Crystal record: Ti3MoCoAl5 (P4mm)

This crystal was derived from Ti3TaCoAl5 (P4mm; itself made from TiAl by substitution) by replacing Ta by Mo.

How was it computed?
VASP relaxed the cell in r2SCAN, with PBE PAW potentials (Al, Ti_sv, Co, Mo_sv), a 450 eV cutoff, Gaussian smearing of 0.1 eV. That geometry also served for N12 (VASP). A copy was also relaxed with PBEsol (VASP) and the machine-learned potential PET-OMat-S.

Computing times, on virtual CPUs of a shared Intel Xeon server
Method | k-points | One run
r2SCAN (VASP) | 11×11×2 | 2.8 min on 6 CPUs
PBEsol (VASP) | 11×11×2 | 80 s on 2 CPUs
N12 (VASP) | 11×11×2 | 4.5 min on 1 CPU
PET-OMat-S | n/a | under 1 s on 1 CPU
One run is the wall time to compute the 10-atom cell from scratch, at fixed geometry with those k-points, plus any analysis of its bands, orbitals and charges, which differs between methods.

The properties listed below are for a state with no moment on Co. N12 is a nonseparable gradient functional of the Minnesota family, fitted to molecules and solids. The density of states is a broadened average over interpolated bands, and can be 20% or more from the value at the Fermi level itself.

What does the calculation predict?
Property | Method and value
Formation energy (eV/atom) | r2SCAN gives −0.395, PBEsol gives −0.377, PET-OMat-S gives −0.365
Volume per atom (Å³) | r2SCAN gives 14.86, PBEsol gives 14.67, PET-OMat-S gives 15.11
Bulk modulus (GPa) | PET-OMat-S gives 126
Density of states at E_F (states/eV per atom) | r2SCAN gives 0.66, PBEsol gives 0.75, N12 gives 0.80

It has no band gap in r2SCAN.

What is known of its stability?
At 0 K, PET-OMat-S finds it unstable, with imaginary vibration in a supercell of 40 atoms (down to 88i cm⁻¹).

Where are the atoms?
data_Ti3MoCoAl5
_symmetry_space_group_name_H-M 'P4mm'
_symmetry_Int_Tables_number 99
_cell_length_a 2.789
_cell_length_b 2.789
_cell_length_c 19.113
_cell_angle_alpha 90
_cell_angle_beta 90
_cell_angle_gamma 90
loop_
_atom_site_label
_atom_site_fract_x
_atom_site_fract_y
_atom_site_fract_z
Al1 0 0 0.0015
Al2 0 0 0.2117
Al3 0 0 0.4247
Al4 0 0 0.5745
Al5 0 0 0.7871
Ti1 0.5 0.5 0.3191
Ti2 0.5 0.5 0.6805
Ti3 0.5 0.5 0.8946
Co1 0.5 0.5 0.4997
Mo1 0.5 0.5 0.1066